Relaxed structures: GaAlTe2

One point defect at a time was put into a sheet of strained GaAlTe2: Al-on-Ga antisite; Ga-on-Te antisite (next to 3 Ga). The perfect cell has 36 atoms. Its lattice was held, and the atoms relaxed.

A neutral Al-on-Ga antisite in a sheet of GaAlTe2, under -0.8% of biaxial strain in its plane, 36-atom cell, relaxed in PBEsol (GPAW):
36
Lattice="12.0412 0 0 -6.0206 10.428 0 0 0 18.0615" pbc="T T F"
Te 1.998 1.154 6.462
Te 6.021 1.156 6.482
Te 10.043 1.154 6.462
Te 0 4.634 6.481
Te 4.011 4.636 6.482
Te 8.03 4.636 6.482
Te -2.008 8.111 6.481
Te 2.008 8.111 6.481
Te 6.021 8.121 6.462
Al 0 0 7.812
Al 4.001 0.006 7.773
Al 8.041 0.006 7.773
Al 2.006 3.461 7.773
Al 6.021 3.476 7.776
Al 10.035 3.461 7.773
Al 0 6.952 7.78
Al 4.026 6.96 7.773
Al 8.015 6.96 7.773
Ga -2.003 3.474 10.263
Ga 2.003 3.474 10.263
Ga 6.021 3.476 10.263
Ga -4.013 6.956 10.263
Ga 0 6.952 10.267
Ga 4.013 6.956 10.263
Ga -2.01 10.426 10.263
Ga 2.01 10.426 10.263
Al 0 0 10.37
Te 2.029 1.172 11.602
Te 6.021 1.155 11.559
Te 10.012 1.172 11.602
Te 0 4.634 11.567
Te 4.011 4.636 11.559
Te 8.03 4.636 11.559
Te -2.007 8.111 11.567
Te 2.007 8.111 11.567
Te 6.021 8.085 11.602

A neutral Ga-on-Te antisite (next to 3 Ga) in a sheet of GaAlTe2, under -0.8% of biaxial strain in its plane, 36-atom cell, spin-polarized, relaxed in PBEsol (GPAW):
36
Lattice="12.0412 0 0 -6.0206 10.428 0 0 0 18.0615" pbc="T T F"
Te 6.036 1.165 6.459
Te 10.019 1.165 6.459
Te -0.014 4.645 6.459
Te 4.027 4.645 6.459
Te 8.027 4.635 6.536
Te -2.005 8.094 6.459
Te 2.007 8.111 6.531
Te 6.018 8.094 6.459
Te 2.007 1.159 6.651
Al 8.027 0.02 7.8
Al -1.985 3.464 7.791
Al 5.999 3.464 7.791
Al 2.007 3.57 7.812
Al -0.018 6.942 7.8
Al 4.031 6.942 7.8
Al -4.014 6.977 7.791
Al -1.926 10.381 7.812
Al 5.939 10.381 7.812
Ga 8.027 0.017 10.296
Ga -1.983 3.462 10.284
Ga 5.997 3.462 10.284
Ga 2.007 3.599 10.306
Ga -0.015 6.944 10.296
Ga 4.028 6.944 10.296
Ga -4.014 6.98 10.284
Ga -1.9 10.367 10.306
Ga 5.914 10.367 10.306
Ga 2.007 1.159 10.683
Te 8.027 4.635 11.546
Te 6.033 1.169 11.632
Te 10.022 1.169 11.632
Te -0.015 4.64 11.632
Te 4.029 4.64 11.632
Te -2.01 8.095 11.632
Te 2.007 8.111 11.576
Te 6.024 8.095 11.632
